Relaxed structures: Pt2S2SeTe

In Pt2S2SeTe, one Te atom in 4 was replaced by As, Br or I. All runs used one cell of 24 atoms, in which the atoms and the lattice relaxed.

Pt2S2SeTe (Pm), relaxed in PBE+D3(BJ) (VASP):
{"group": "Pm", "cell": {"a": 4.941, "b": 3.723, "c": 6.479, "beta": 92.11}, "sites": [["Pt", "1a", 0.0028, 0, 0.4968], ["Pt", "1b", 0.006, 0.5, 0.0043], ["S", "1b", 0.2183, 0.5, 0.6751], ["S", "1b", 0.7844, 0.5, 0.3232], ["Se", "1a", 0.293, 0, 0.1706], ["Te", "1a", 0.6955, 0, 0.83]]}

As substituting for Te in Pt2S2SeTe (Pm), 1 in 4, relaxed in PBE+D3(BJ) (VASP):
24
Lattice="-4.8349 0 -6.4202 4.9142 0 -6.5064 4.8745 -7.4127 -0.0431" pbc="T T T"
S 3.858 -5.566 -10.841
Pt 0.082 0 -9.716
S 1.098 -5.591 -8.591
S 6.03 -5.557 -8.643
S 1.156 -1.855 -8.6
Te 3.426 -3.682 -7.56
Te -1.449 -3.731 -7.517
Te -1.439 0 -7.545
As 3.528 0 -7.48
Pt 4.948 -5.554 -6.49
Pt 4.915 -1.815 -6.481
Pt 0.04 -5.598 -6.438
Pt 0.073 -1.859 -6.447
Se 1.541 0 -5.522
Se 1.467 -3.701 -5.385
Se 6.342 -3.712 -5.429
Se -3.422 0 -5.337
S 3.828 -5.566 -4.385
S 3.818 -1.846 -4.378
S -1.047 -1.847 -4.342
Pt 0.029 -3.705 -3.253
Pt 4.904 -3.708 -3.296
Pt -0.002 0 -3.237
S 1.058 -1.822 -2.127

Br substituting for Te in Pt2S2SeTe (Pm), 1 in 4, relaxed in PBE+D3(BJ) (VASP):
24
Lattice="-4.8579 0 -6.3531 5.1169 0 -6.5738 4.9874 -7.4046 -0.1103" pbc="T T T"
S 4.108 -5.538 -10.948
Pt 0.167 0 -9.715
S 6.225 -5.559 -8.698
S 1.282 -5.554 -8.58
S 1.237 -1.845 -8.588
Te 3.639 -3.676 -7.66
Br 3.619 0 -7.585
Te -1.349 -3.728 -7.549
Te -1.377 0 -7.529
Pt 5.145 -5.551 -6.549
Pt 5.166 -1.843 -6.542
Pt 0.179 -5.561 -6.432
Pt 0.157 -1.854 -6.439
Se 6.524 -3.664 -5.522
Se 1.537 -3.741 -5.412
Se 1.552 0 -5.379
Se -3.406 0 -5.238
S 4.018 -5.568 -4.454
S 3.979 -1.866 -4.485
S -0.969 -1.836 -4.344
Pt 5.073 -3.709 -3.367
Pt 0.086 -3.696 -3.257
Pt 0.118 0 -3.264
S 1.153 -1.851 -2.117

I substituting for Te in Pt2S2SeTe (Pm), 1 in 4, relaxed in PBE+D3(BJ) (VASP):
24
Lattice="-4.8656 0 -6.3527 5.1683 0 -6.6066 5.0169 -7.4366 -0.127" pbc="T T T"
S 4.194 -5.557 -10.985
Pt 0.211 0 -9.741
S 6.272 -5.57 -8.735
S 1.307 -5.574 -8.597
S 1.255 -1.867 -8.609
Te 3.686 -3.719 -7.685
I 3.593 0 -7.651
Te -1.331 -3.718 -7.558
Te -1.349 0 -7.547
Pt 5.202 -5.581 -6.581
Pt 5.214 -1.869 -6.572
Pt 0.186 -1.855 -6.454
Pt 0.197 -5.568 -6.445
Se 6.593 -3.699 -5.551
Se 1.576 -3.737 -5.424
Se 1.59 0 -5.388
Se -3.421 0 -5.246
S 4.073 -5.595 -4.494
S 4.042 -1.88 -4.505
S -0.944 -1.842 -4.367
Pt 5.112 -3.733 -3.389
Pt 0.095 -3.704 -3.263
Pt 0.127 0 -3.269
S 1.155 -1.863 -2.117
